Trigonal MgHg2Te3 from first principles

This crystal was built from CdHg2Te3 (P-3m1; itself made from HgTe by substitution) by replacing Cd by Mg.

How was it computed?
Structure relaxed by r2SCAN in our DFT code. Also run on that structure: the hybrid HSE06 (our DFT code). Relaxed separately: PBEsol (our DFT code) and the machine-learned potential MACE-MPA-0.

Computing times, on virtual CPUs of a shared AMD EPYC server
Method | k-points | One run
r2SCAN (our DFT code) | 10×10×4 | 50 s on 1 CPU
r2SCAN (VASP) | 10×10×4 | not given
PBEsol (our DFT code) | 10×10×4 | 33 s on 1 CPU
r2SCAN+rVV10 (our DFT code) | 10×10×4 | 33 s on 1 CPU
mBEEF (VASP) | 10×10×4 | not given
HSE06 (our DFT code) | 8×8×3 | 95 s on 4 CPUs
MACE-MPA-0 | n/a | under 1 s on 1 CPU
One run is the wall time to compute the 6-atom cell from scratch, at fixed geometry with those k-points, plus any analysis of its bands, orbitals and charges, which differs between methods.

A machine-learned potential finds that this structure, once disturbed, distorts and gains at least 99 meV per atom. HSE06 tends to make a metal's bands too wide and its moments too large, so a GGA is often nearer to measurement. The density of states is a broadened average over interpolated bands, and can be 20% or more from the value at the Fermi level itself.

Where are the atoms?
Trigonal, P-3m1 (No. 164), with a = 4.289 Å, c = 10.511 Å
Mg 1b (0, 0, 1/2)
Te 2d (1/3, 2/3, 0.3421), 1a (0, 0, 0)
Hg 2d (2/3, 1/3, 0.1662)

What is known of its stability?
At 0 K, PBEsol finds it unstable, with imaginary vibration at the zone centre (down to 34i cm⁻¹).

What does the calculation predict?
Property | Method and value
Formation energy (eV/atom) | r2SCAN gives −0.312, PBEsol gives −0.270, MACE-MPA-0 gives −0.269
Volume per atom (Å³) | r2SCAN gives 27.91, PBEsol gives 26.88, MACE-MPA-0 gives 28.85
Density of states at E_F (states/eV per atom) | r2SCAN gives 0.52, HSE06 gives 0.44, PBEsol gives 0.52
Highest phonon at Γ (cm⁻¹) | PBEsol gives 189, MACE-MPA-0 gives 157

It has no band gap in r2SCAN, and the states at the Fermi level are mainly Te p. It has none in HSE06 either.